Relaxed structures: Sn3Si5

In Sn3Si5, one Si atom in 20 (site 4 of 5) was replaced by Al, As or Sb. All runs used one cell of 32 atoms, in which the atoms and the lattice relaxed.

Al substituting for Si (site 4 of 5) in Sn3Si5 (P1), 1 in 20, relaxed in PBEsol:
32
Lattice="6.9677 6.1159 0.0298 5.7334 -2.0404 7.084 1.2242 -8.1414 -7.0387" pbc="T T T"
Sn 6.396 -4.076 -6.277
Si 1.961 -6.1 -5.714
Si 2.327 -4.065 -4.43
Si 9.31 -1.969 -4.334
Sn 4.864 -4.06 -4.033
Sn 5.84 -2.028 -2.475
Sn 5.817 -6.067 -2.435
Si 8.377 -6.13 -2.058
Si 8.393 -1.992 -2.082
Si 8.395 2.042 -2.122
Si 1.969 -2.036 -0.931
Si 8.895 -4.055 -0.827
Si 8.911 0.023 -0.801
Si 4.286 -2.033 -0.499
Si 4.277 -6.113 -0.433
Si 11.209 -4.082 -0.393
Si 4.236 2.036 -0.436
Sn 5.127 -4.055 0.799
Sn 12.117 -2.042 0.831
Sn 5.146 -0.006 0.783
Si 7.678 -4.07 1.338
Si 7.692 -0.007 1.358
Al 7.756 4.074 1.35
Si 8.063 -2.039 2.644
Si 8.057 1.976 2.716
Sn 10.597 -2.016 3.09
Sn 3.651 0.034 3.058
Sn 10.591 2.004 3.1
Sn 4.545 -2.038 4.597
Sn 11.554 -0.001 4.675
Si 7.125 -2.053 4.911
Si 7.648 -0.037 6.229

As substituting for Si (site 4 of 5) in Sn3Si5 (P1), 1 in 20, relaxed in PBEsol:
32
Lattice="6.8935 6.1651 0.0113 5.6526 -2.056 7.1013 1.2447 -8.2234 -7.092" pbc="T T T"
Sn 6.267 -4.118 -6.3
Si 1.981 -6.162 -5.777
Si 2.345 -4.113 -4.484
Si 9.209 -1.965 -4.367
Sn 4.859 -4.11 -3.981
Sn 5.746 -6.179 -2.469
Sn 5.759 -2.035 -2.481
Si 8.317 2.044 -2.199
Si 8.303 -6.194 -2.104
Si 8.31 -2.029 -2.105
Si 1.952 -2.058 -1.035
Si 8.827 -4.114 -0.86
Si 8.814 0.023 -0.855
Si 4.233 -2.058 -0.478
Si 4.252 2.036 -0.471
Si 4.238 -6.169 -0.448
Si 11.152 -4.101 -0.449
Sn 5.076 -4.105 0.777
Sn 11.988 -2.051 0.801
Sn 5.069 -0.013 0.785
Si 7.625 -4.11 1.313
Si 7.61 -0.009 1.323
As 7.642 4.109 1.321
Si 7.986 -2.054 2.615
Si 7.956 1.96 2.722
Sn 10.503 -2.055 3.077
Sn 3.599 0.005 3.073
Sn 10.487 2.047 3.073
Sn 4.497 -2.061 4.59
Sn 11.404 0.003 4.603
Si 7.067 -2.051 4.888
Si 7.578 -0.026 6.231

Sb substituting for Si (site 4 of 5) in Sn3Si5 (P1), 1 in 20, relaxed in PBEsol:
32
Lattice="6.9048 6.2126 0.0141 5.6622 -2.0692 7.1109 1.2554 -8.2995 -7.1152" pbc="T T T"
Sn 6.136 -4.164 -6.348
Si 1.989 -6.187 -5.796
Si 2.343 -4.14 -4.498
Si 9.285 -1.885 -4.325
Sn 4.852 -4.153 -3.96
Sn 5.78 -6.231 -2.482
Sn 5.785 -2.047 -2.527
Si 8.337 2.031 -2.21
Si 8.333 -6.254 -2.088
Si 8.328 -2.037 -2.098
Si 2.02 -2.08 -1.13
Si 8.837 -4.139 -0.872
Si 8.848 0.013 -0.855
Si 4.267 -6.229 -0.458
Si 11.156 -4.11 -0.462
Si 4.285 -2.075 -0.501
Si 4.234 2.031 -0.49
Sn 5.083 -4.145 0.757
Sn 12.005 -2.071 0.809
Sn 5.074 -0.012 0.774
Si 7.636 -4.145 1.306
Si 7.624 -0.044 1.315
Sb 7.652 4.141 1.321
Si 7.995 -2.085 2.606
Si 8.011 1.866 2.783
Sn 10.516 -2.059 3.087
Sn 3.656 0.015 3.097
Sn 10.545 2.043 3.086
Sn 4.481 -2.092 4.596
Sn 11.433 -0.008 4.615
Si 7.06 -2.061 4.873
Si 7.572 -0.038 6.234
